Fe2Mn3Ni3 (Pmmm)

This crystal was derived from Fe2Co3Ni3 (Pmmm; itself made from Ni3Fe by substitution) by replacing Co by Mn.

How was it computed?
PBEsol: plane-wave DFT, gave the structure
PET-OMat-S: machine-learned potential, relaxed for itself

Computing times, on virtual CPUs of a shared Intel Xeon (Granite Rapids) server
Method | k-points | One run
PBEsol | 10×10×5 | 1.7 min on 6 CPUs
PET-OMat-S | n/a | under 1 s on 1 CPU
One run is the wall time to compute the 8-atom cell from scratch, at fixed geometry with those k-points, plus any analysis of its bands, orbitals and charges, which differs between methods.

The formation energy's elemental references include antiferromagnetic fcc Mn. Bulk Fe2Mn3Ni3 was computed with parallel spins. At its relaxed geometry under PBEsol, the lower of two antiparallel starts ends within 15 meV per magnetic atom, so the true order is left open.

What does the calculation predict?
Formation energy (eV/atom): PET-OMat-S gives −0.009
Volume per atom (Å³): PET-OMat-S gives 11.28
Bulk modulus (GPa): PET-OMat-S gives 104

What is known of its stability?
At 0 K, PET-OMat-S finds no imaginary vibration in a supercell of 32 atoms.

Where are the atoms?
Orthorhombic, Pmmm (No. 47), with a = 3.479 Å, b = 3.501 Å, c = 7.051 Å
Fe 2q (0, 0, 0.250)
Mn 1e (0, 1/2, 0), 2t (1/2, 1/2, 0.248)
Ni 1b (1/2, 0, 0), 1g (0, 1/2, 1/2), 1d (1/2, 0, 1/2)